Relaxed structures: MnFe2Si

The amount of Zn in MnFe2Si was varied, by putting it in place of one Mn atom in cells of 32 and 16 atoms. In each cell the atoms and the lattice relaxed.

MnFe2Si (Fm-3m), spin-polarized, relaxed in HSEsol (our DFT code) (doubtful):
{"group": "Fm-3m", "cell": {"a": 5.748}, "sites": [["Fe", "8c", 0.25, 0.25, 0.25], ["Mn", "4a", 0, 0, 0], ["Si", "4b", 0, 0, 0.5]]}

MnFe2Si (Fm-3m), spin-polarized, relaxed in HSE06 (our DFT code) (doubtful):
{"group": "Fm-3m", "cell": {"a": 5.859}, "sites": [["Fe", "8c", 0.25, 0.25, 0.25], ["Mn", "4a", 0, 0, 0], ["Si", "4b", 0, 0, 0.5]]}

Zn substituting for Mn in MnFe2Si (Fm-3m), 12.5% Zn, spin-polarized, relaxed in PBEsol (our DFT code):
{"group": "Fm-3m", "cell": {"a": 11.043}, "sites": [["Fe", "32f", 0.1256, 0.1256, 0.3744], ["Fe", "32f", 0.1269, 0.1269, 0.1269], ["Mn", "4b", 0, 0, 0.5], ["Mn", "24d", 0, 0.25, 0.25], ["Si", "8c", 0.25, 0.25, 0.25], ["Si", "24e", 0, 0, 0.2516], ["Zn", "4a", 0, 0, 0]]}

Zn substituting for Mn in MnFe2Si (Fm-3m), 12.5% Zn, spin-polarized, relaxed in r2SCAN (our DFT code) (doubtful):
{"group": "Fm-3m", "cell": {"a": 11.116}, "sites": [["Fe", "32f", 0.1268, 0.1268, 0.3732], ["Fe", "32f", 0.1269, 0.1269, 0.1269], ["Mn", "4b", 0, 0, 0.5], ["Mn", "24d", 0, 0.25, 0.25], ["Si", "8c", 0.25, 0.25, 0.25], ["Si", "24e", 0, 0, 0.2532], ["Zn", "4a", 0, 0, 0]]}

Zn substituting for Mn in MnFe2Si (Fm-3m), 25% Zn, spin-polarized, relaxed in PBEsol (our DFT code):
{"group": "Pm-3m", "cell": {"a": 5.523}, "sites": [["Fe", "8g", 0.2542, 0.2542, 0.2542], ["Mn", "3c", 0, 0.5, 0.5], ["Si", "1b", 0.5, 0.5, 0.5], ["Si", "3d", 0, 0, 0.5], ["Zn", "1a", 0, 0, 0]]}

Zn substituting for Mn in MnFe2Si (Fm-3m), 25% Zn, spin-polarized, relaxed in LDA (Quantum ESPRESSO):
{"group": "Pm-3m", "cell": {"a": 5.471}, "sites": [["Fe", "8g", 0.254, 0.254, 0.254], ["Mn", "3c", 0, 0.5, 0.5], ["Si", "1b", 0.5, 0.5, 0.5], ["Si", "3d", 0, 0, 0.5], ["Zn", "1a", 0, 0, 0]]}

Zn substituting for Mn in MnFe2Si (Fm-3m), 25% Zn, spin-polarized, relaxed in r2SCAN (our DFT code):
{"group": "Pm-3m", "cell": {"a": 5.543}, "sites": [["Fe", "8g", 0.2536, 0.2536, 0.2536], ["Mn", "3c", 0, 0.5, 0.5], ["Si", "1b", 0.5, 0.5, 0.5], ["Si", "3d", 0, 0, 0.5], ["Zn", "1a", 0, 0, 0]]}

Zn substituting for Mn in MnFe2Si (Fm-3m), 25% Zn, spin-polarized, relaxed in HSEsol (our DFT code) (doubtful):
{"group": "Pm-3m", "cell": {"a": 5.749}, "sites": [["Fe", "8g", 0.2455, 0.2455, 0.2455], ["Mn", "3c", 0, 0.5, 0.5], ["Si", "1b", 0.5, 0.5, 0.5], ["Si", "3d", 0, 0, 0.5], ["Zn", "1a", 0, 0, 0]]}

Zn substituting for Mn in MnFe2Si (Fm-3m), 25% Zn, spin-polarized, relaxed in HSE06 (our DFT code) (doubtful):
{"group": "Pm-3m", "cell": {"a": 5.852}, "sites": [["Fe", "8g", 0.2445, 0.2445, 0.2445], ["Mn", "3c", 0, 0.5, 0.5], ["Si", "1b", 0.5, 0.5, 0.5], ["Si", "3d", 0, 0, 0.5], ["Zn", "1a", 0, 0, 0]]}
